Relaxed structures: Li3LaAs2

The outermost plane of Li on both faces of a (10-10) film of Li3LaAs2 was replaced by Na, Cu or Ag. The film has 18 atoms in its cell. They relaxed, at the in-plane lattice that an earlier step gave it.

A (10-10) film of Li3LaAs2, about 11 Å thick, relaxed in PBEsol:
18
Lattice="4.3085 0 0 0 6.9602 0 0 0 22.9542" pbc="T T F"
Li 0 0.794 6.444
As 0 5.37 6.73
La 2.154 3.694 7.791
Li 2.154 6.753 7.792
As 0 1.729 8.852
Li 0 6.043 9.111
Li 2.154 1.024 10.133
As 2.154 5.32 10.328
Li 0 0 11.477
La 0 3.48 11.477
As 2.154 1.641 12.626
Li 2.154 5.936 12.821
Li 0 0.918 13.844
As 0 5.231 14.103
Li 2.154 0.207 15.162
La 2.154 3.266 15.163
As 0 1.59 16.225
Li 0 6.166 16.51

A (10-10) film of Li3LaAs2, about 11 Å thick, with Na for the outermost Li, relaxed in PBEsol:
18
Lattice="4.3085 0 0 0 6.9602 0 0 0 23.0659" pbc="T T F"
Na 0 1.035 5.913
As 0 5.327 6.729
Li 2.154 6.766 7.744
La 2.154 3.683 7.894
As 0 1.729 8.917
Li 0 6.055 9.134
Li 2.154 1.009 10.169
As 2.154 5.327 10.382
Li 0 0 11.533
La 0 3.48 11.533
As 2.154 1.633 12.684
Li 2.154 5.951 12.897
Li 0 0.905 13.932
As 0 5.231 14.149
La 2.154 3.277 15.172
Li 2.154 0.195 15.322
As 0 1.633 16.337
Na 0 5.925 17.153

A (10-10) film of Li3LaAs2, about 11 Å thick, with Cu for the outermost Li, relaxed in PBEsol:
18
Lattice="4.3085 0 0 0 6.9602 0 0 0 23.0659" pbc="T T F"
As 0 5.365 6.663
Cu 0 0.624 7.132
Li 2.154 6.601 7.617
La 2.154 3.581 7.739
As 0 1.851 9.033
Li 0 5.958 9.136
Li 2.154 0.986 10.2
As 2.154 5.296 10.326
Li 0 0 11.533
La 0 3.48 11.533
As 2.154 1.664 12.74
Li 2.154 5.975 12.866
Li 0 1.002 13.93
As 0 5.109 14.033
La 2.154 3.379 15.327
Li 2.154 0.36 15.449
Cu 0 6.336 15.933
As 0 1.596 16.403

A (10-10) film of Li3LaAs2, about 11 Å thick, with Ag for the outermost Li, relaxed in PBEsol:
18
Lattice="4.3085 0 0 0 6.9602 0 0 0 23.0659" pbc="T T F"
As 0 5.215 6.641
Ag 0 0.727 6.83
Li 2.154 6.52 7.624
La 2.154 3.524 7.775
As 0 1.808 9.077
Li 0 5.962 9.099
Li 2.154 0.966 10.22
As 2.154 5.29 10.312
Li 0 0 11.533
La 0 3.48 11.533
As 2.154 1.67 12.754
Li 2.154 5.995 12.846
Li 0 0.998 13.967
As 0 5.152 13.989
La 2.154 3.436 15.291
Li 2.154 0.44 15.442
Ag 0 6.233 16.236
As 0 1.745 16.425
